Relaxed structures: TiAgF6

In TiAgF6, every F atom was replaced by Cl or Br. Each began in the structure of TiAgF6, and the atoms and the lattice relaxed within its symmetry.

TiAgF6 (P-1), spin-polarized, relaxed in PBEsol (our DFT code):
{"group": "P-1", "cell": {"a": 5.174, "b": 5.375, "c": 5.513, "alpha": 116.41, "beta": 90.3, "gamma": 118.19}, "sites": [["Ag", "1a", 0, 0, 0], ["F", "2i", 0.1672, 0.5856, 0.2906], ["F", "2i", 0.2709, 0.1246, 0.7424], ["F", "2i", 0.3858, 0.1292, 0.2694], ["Ti", "1f", 0.5, 0, 0.5]]}

TiAgF6 (P-1), spin-polarized, relaxed in HISS (our DFT code):
{"group": "P-1", "cell": {"a": 5.483, "b": 5.563, "c": 5.677, "alpha": 62.06, "beta": 61.27, "gamma": 89.99}, "sites": [["Ag", "1a", 0, 0, 0], ["F", "2i", 0.1972, 0.2732, 0.0585], ["F", "2i", 0.2739, 0.7451, 0.0587], ["F", "2i", 0.3484, 0.2875, 0.425], ["Ti", "1e", 0.5, 0.5, 0]]}

TiAgF6 (P-1), spin-polarized, relaxed in HSE06 (our DFT code):
{"group": "P-1", "cell": {"a": 5.382, "b": 5.564, "c": 5.616, "alpha": 117.37, "beta": 118.52, "gamma": 90.13}, "sites": [["Ag", "1a", 0, 0, 0], ["F", "2i", 0.2012, 0.2896, 0.5836], ["F", "2i", 0.2654, 0.7371, 0.0873], ["F", "2i", 0.3532, 0.2652, 0.0905], ["Ti", "1e", 0.5, 0.5, 0]]}

TiAgF6 (P-1), spin-polarized, relaxed in vdW-DF (SIESTA):
{"group": "P-1", "cell": {"a": 5.138, "b": 5.245, "c": 5.624, "alpha": 64.31, "beta": 89.33, "gamma": 61.67}, "sites": [["Ag", "1a", 0, 0, 0], ["F", "2i", 0.1267, 0.1573, 0.2613], ["F", "2i", 0.2632, 0.1652, 0.7267], ["F", "2i", 0.4637, 0.4084, 0.2909], ["Ti", "1f", 0.5, 0, 0.5]]}

TiAgCl6 (P-1), spin-polarized, unstable to distortion according to a learned potential, relaxed in HSE06 (our DFT code) (doubtful: it relaxed to a cell whose proportions differ from the given one's by over 8%):
{"group": "P-1", "cell": {"a": 5.693, "b": 6.561, "c": 7.349, "alpha": 112.9, "beta": 107.53, "gamma": 94.55}, "sites": [["Ag", "1a", 0, 0, 0], ["Cl", "2i", 0.1562, 0.3352, 0.7051], ["Cl", "2i", 0.3081, 0.3612, 0.1915], ["Cl", "2i", 0.3597, 0.845, 0.1362], ["Ti", "1e", 0.5, 0.5, 0]]}

TiAgBr6 (P-1), unstable to distortion according to a learned potential, relaxed in PBEsol (our DFT code):
{"group": "P-1", "cell": {"a": 5.84, "b": 6.803, "c": 6.947, "alpha": 104.7, "beta": 111.74, "gamma": 97.52}, "sites": [["Ag", "1a", 0, 0, 0], ["Br", "2i", 0.1003, 0.3447, 0.6841], ["Br", "2i", 0.3333, 0.3465, 0.2364], ["Br", "2i", 0.3817, 0.8362, 0.1406], ["Ti", "1e", 0.5, 0.5, 0]]}
